Relaxed structures: NbSi3C4

One point defect at a time was put into NbSi3C4: C vacancy (site 2 of 4); Si vacancy (site 1 of 3); Nb-on-Si antisite (site 1 of 3). The perfect cell has 32 atoms. Its lattice was held, and the atoms relaxed.

A neutral C vacancy (site 2 of 4) in NbSi3C4 (R3m), 32-atom cell, relaxed in r2SCAN (VASP):
{"group": "R3m", "cell": {"a": 6.278, "c": 31.803}, "sites": [["C", "3a", 0, 0, 0.006], ["C", "3a", 0, 0, 0.4974], ["C", "3a", 0, 0, 0.7516], ["C", "9b", 0.0002, 0.5001, 0.7517], ["C", "9b", 0.0008, 0.5004, 0.4977], ["C", "9b", 0.0109, 0.5054, 0.2432], ["C", "9b", 0.1673, 0.3346, 0.3396], ["Nb", "3a", 0, 0, 0.9375], ["Nb", "9b", 0.0329, 0.5165, 0.9389], ["Si", "3a", 0, 0, 0.1849], ["Si", "3a", 0, 0, 0.4375], ["Si", "3a", 0, 0, 0.6912], ["Si", "9b", 0.001, 0.5005, 0.1837], ["Si", "9b", 0.1668, 0.3336, 0.0246], ["Si", "9b", 0.1668, 0.3337, 0.771]]}

A neutral C vacancy (site 2 of 4) in NbSi3C4 (R3m), 32-atom cell, relaxed in PBEsol (VASP):
{"group": "R3m", "cell": {"a": 6.267, "c": 31.751}, "sites": [["C", "3a", 0, 0, 0.2486], ["C", "3a", 0, 0, 0.5024], ["C", "3a", 0, 0, 0.994], ["C", "9b", 0.0004, 0.5002, 0.9945], ["C", "9b", 0.1667, 0.3334, 0.5817], ["C", "9b", 0.1669, 0.3338, 0.8352], ["C", "9b", 0.1712, 0.3425, 0.0893], ["Nb", "3a", 0, 0, 0.0612], ["Nb", "9b", 0.1832, 0.3663, 0.3954], ["Si", "3a", 0, 0, 0.3094], ["Si", "3a", 0, 0, 0.5625], ["Si", "3a", 0, 0, 0.8145], ["Si", "9b", 0.0004, 0.5002, 0.5623], ["Si", "9b", 0.0015, 0.5008, 0.309], ["Si", "9b", 0.1672, 0.3344, 0.1493]]}

A neutral Si vacancy (site 1 of 3) in NbSi3C4 (R3m), 32-atom cell, relaxed in r2SCAN (VASP):
{"group": "R3m", "cell": {"a": 6.278, "c": 31.803}, "sites": [["C", "3a", 0, 0, 0.0071], ["C", "3a", 0, 0, 0.2488], ["C", "3a", 0, 0, 0.4978], ["C", "3a", 0, 0, 0.7497], ["C", "9b", 0.0012, 0.5006, 0.0064], ["C", "9b", 0.0378, 0.5189, 0.4954], ["C", "9b", 0.1669, 0.3338, 0.0854], ["C", "9b", 0.1685, 0.337, 0.5762], ["Nb", "3a", 0, 0, 0.9393], ["Nb", "9b", 0.0007, 0.5004, 0.9388], ["Si", "3a", 0, 0, 0.438], ["Si", "3a", 0, 0, 0.6909], ["Si", "9b", 0.001, 0.5005, 0.4374], ["Si", "9b", 0.0019, 0.501, 0.1834], ["Si", "9b", 0.1672, 0.3344, 0.0254]]}

A neutral Si vacancy (site 1 of 3) in NbSi3C4 (R3m), 32-atom cell, relaxed in PBEsol (VASP):
{"group": "R3m", "cell": {"a": 6.267, "c": 31.751}, "sites": [["C", "3a", 0, 0, 0.2504], ["C", "3a", 0, 0, 0.5021], ["C", "3a", 0, 0, 0.752], ["C", "3a", 0, 0, 0.9929], ["C", "9b", 0.0006, 0.5003, 0.248], ["C", "9b", 0.0037, 0.5019, 0.7567], ["C", "9b", 0.1675, 0.3351, 0.3272], ["C", "9b", 0.1849, 0.3698, 0.8378], ["Nb", "3a", 0, 0, 0.0602], ["Nb", "9b", 0.1672, 0.3345, 0.3944], ["Si", "3a", 0, 0, 0.3095], ["Si", "3a", 0, 0, 0.562], ["Si", "9b", 0.0011, 0.5005, 0.3081], ["Si", "9b", 0.1672, 0.3344, 0.896], ["Si", "9b", 0.1679, 0.3358, 0.1497]]}

A neutral Nb-on-Si antisite (site 1 of 3) in NbSi3C4 (R3m), 32-atom cell, relaxed in r2SCAN (VASP):
{"group": "R3m", "cell": {"a": 6.278, "c": 31.803}, "sites": [["C", "3a", 0, 0, 0.0075], ["C", "3a", 0, 0, 0.2484], ["C", "3a", 0, 0, 0.4973], ["C", "3a", 0, 0, 0.7507], ["C", "9b", 0.0012, 0.5006, 0.0075], ["C", "9b", 0.0182, 0.5091, 0.4959], ["C", "9b", 0.1668, 0.3337, 0.0852], ["C", "9b", 0.1704, 0.3409, 0.5753], ["Nb", "3a", 0, 0, 0.185], ["Nb", "3a", 0, 0, 0.9387], ["Nb", "9b", 0.1724, 0.3449, 0.2729], ["Si", "3a", 0, 0, 0.4374], ["Si", "3a", 0, 0, 0.6905], ["Si", "9b", 0.0016, 0.5008, 0.4363], ["Si", "9b", 0.1669, 0.3338, 0.0249], ["Si", "9b", 0.1669, 0.3339, 0.5168]]}

A neutral Nb-on-Si antisite (site 1 of 3) in NbSi3C4 (R3m), 32-atom cell, relaxed in PBEsol (VASP):
{"group": "R3m", "cell": {"a": 6.267, "c": 31.751}, "sites": [["C", "3a", 0, 0, 0.2494], ["C", "3a", 0, 0, 0.5027], ["C", "3a", 0, 0, 0.7508], ["C", "3a", 0, 0, 0.9926], ["C", "9b", 0.0006, 0.5003, 0.2482], ["C", "9b", 0.0081, 0.504, 0.7578], ["C", "9b", 0.1673, 0.3347, 0.3263], ["C", "9b", 0.1751, 0.3501, 0.8374], ["Nb", "3a", 0, 0, 0.0607], ["Nb", "3a", 0, 0, 0.8145], ["Nb", "9b", 0.0125, 0.5062, 0.0605], ["Si", "3a", 0, 0, 0.3097], ["Si", "3a", 0, 0, 0.5627], ["Si", "9b", 0.0005, 0.5002, 0.3086], ["Si", "9b", 0.1667, 0.3335, 0.1498], ["Si", "9b", 0.1671, 0.3342, 0.8972]]}
